Relaxed structures: Pd2CoNiO4

In Pd2CoNiO4, every Co atom was replaced by Mg, Mn or Fe. Each began in the structure of Pd2CoNiO4, and the atoms and the lattice relaxed within its symmetry.

Pd2CoNiO4 (C2/m), spin-polarized, relaxed in PBE (VASP):
{"group": "C2/m", "cell": {"a": 12.056, "b": 2.873, "c": 5.022, "beta": 98.15}, "sites": [["Co", "2c", 0, 0, 0.5], ["Ni", "2b", 0, 0.5, 0], ["O", "4i", 0.0819, 0.5, 0.6881], ["O", "4i", 0.0821, 0, 0.1999], ["Pd", "4i", 0.2499, 0, 0.2548]]}

Pd2MnNiO4 (C2/m), held on the lattice of Pd2CoNiO4, spin-polarized, relaxed in PBE (VASP):
{"group": "C2/m", "cell": {"a": 12.056, "b": 2.873, "c": 5.022, "beta": 98.15}, "sites": [["Mn", "2c", 0, 0, 0.5], ["Ni", "2b", 0, 0.5, 0], ["O", "4i", 0.083, 0, 0.2023], ["O", "4i", 0.0852, 0.5, 0.6826], ["Pd", "4i", 0.2483, 0, 0.2575]]}
